Orthorhombic GaBP2 from first principles

GaBP2 was modelled from GaAlP2 (P-4m2; itself made from AlP by substitution) by rearranging the Al and Ga atoms into a pattern of space group Ima2, then replacing Al by B.

How was it computed?
We optimised the atoms and lattice with plane-wave PBEsol, keeping the symmetry. For comparison we relaxed it with the machine-learned potential PET-MAD-S 1.6.

Computing times, on virtual CPUs of a shared Intel Xeon (Granite Rapids) server
Method | k-points | One run
PBEsol | 6×6×6 | 4.7 min on 1 CPU
PET-MAD-S 1.6 | n/a | under 1 s on 1 CPU
One run is the wall time to compute the 16-atom cell from scratch, at fixed geometry with those k-points, plus any analysis of its bands, orbitals and charges, which differs between methods.

The formation energy's elemental references include orthorhombic P.

Where are the atoms?
{"space_group": "Ima2 (No. 46)", "abc_angstrom": [7.059, 7.125, 9.927], "angles": [90, 90, 90], "sites": [["B", "4b", 0.25, 0.2535, 0.2529], ["B", "4a", 0, 0, 0.9967], ["Ga", "4a", 0, 0, 0.4987], ["P", "8c", 0.0194, 0.2711, 0.375], ["P", "4b", 0.25, 0.0162, 0.1152], ["P", "4b", 0.25, 0.4746, 0.1378], ["Ga", "4b", 0.75, 0.2495, 0.2487]]}

Ga has 4 P at 2.25 to 2.31 Å; B has 4 P at 1.95 to 2.17 Å.

What is known of its stability?
At 0 K, PBEsol finds no imaginary vibration at the zone centre.

What does the calculation predict?
Property | PBEsol | PET-MAD-S 1.6
Band gap (eV) | 0.51 | n/a
Formation energy (eV/atom) | −0.182 | −0.263
Volume per atom (Å³) | 15.60 | 15.71
Bulk modulus (GPa) | 113 | 114
Harmonic-mean electron mass (m_e) | 0.336 | n/a
Harmonic-mean hole mass (m_e) | 0.27 | n/a
Shear modulus (GPa) | 80 | 81
Highest TO phonon at Γ (cm⁻¹) | 718 | 709

In PBEsol the gap is direct; the valence edge is mainly P p; the conduction edge is mainly P p, Ga s and B s.